Tetragonal BaSrBiF2 from first principles

The starting structure is a calculated one from the Alexandria database (agm005008542).

Method
The geometry is from PBEsol (Quantum ESPRESSO, 80 Ry cutoff) under symmetry constraints. Values from the machine-learned potential SevenNet-0 follow a separate relaxation.

Computing times, on virtual CPUs of a shared Intel Xeon server
Method | k-points | One run
PBEsol (Quantum ESPRESSO) | 8×8×8 | 75 s on 6 CPUs
r2SCAN (GPAW) | 8×8×8 | not given
HSE06 (VASP) | 8×8×8 | not given
HSE12s (VASP) | 8×8×8 | not given
SevenNet-0 | n/a | under 1 s on 1 CPU
One run is the wall time to compute the 5-atom cell from scratch, at fixed geometry with those k-points, plus any analysis of its bands, orbitals and charges, which differs between methods. HSE06 (VASP) takes its exact exchange from every second k-point along each axis.

The density of states is a broadened average over interpolated bands, and can be 20% or more from the value at the Fermi level itself.

Structure
data_BaSrBiF2
_symmetry_space_group_name_H-M 'I4mm'
_symmetry_Int_Tables_number 107
_cell_length_a 4.127
_cell_length_b 4.127
_cell_length_c 14.794
_cell_angle_alpha 90
_cell_angle_beta 90
_cell_angle_gamma 90
loop_
_atom_site_label
_atom_site_fract_x
_atom_site_fract_y
_atom_site_fract_z
F1 0 0.5 0.1088
Sr1 0 0 0.6988
Ba1 0 0 0.0003
Bi1 0 0 0.3456

Properties
Property | Method and value
Formation energy (eV/atom) | PBEsol gives −2.715, SevenNet-0 gives −2.673
Volume per atom (Å³) | PBEsol gives 25.19, SevenNet-0 gives 26.68
Bulk modulus (GPa) | SevenNet-0 gives 34
Density of states at E_F (states/eV per atom) | PBEsol gives 0.16
Highest phonon at Γ (cm⁻¹) | SevenNet-0 gives 235

It has no band gap in PBEsol, and the states at the Fermi level are mainly Bi p. It has none in HSE06 or HSE12s either. Local-orbital LDA in the program SIESTA disagrees on the highest TO phonon at Γ, giving 297 cm⁻¹.

Stability
At 0 K, PBEsol in the program GPAW finds no imaginary vibration at the zone centre.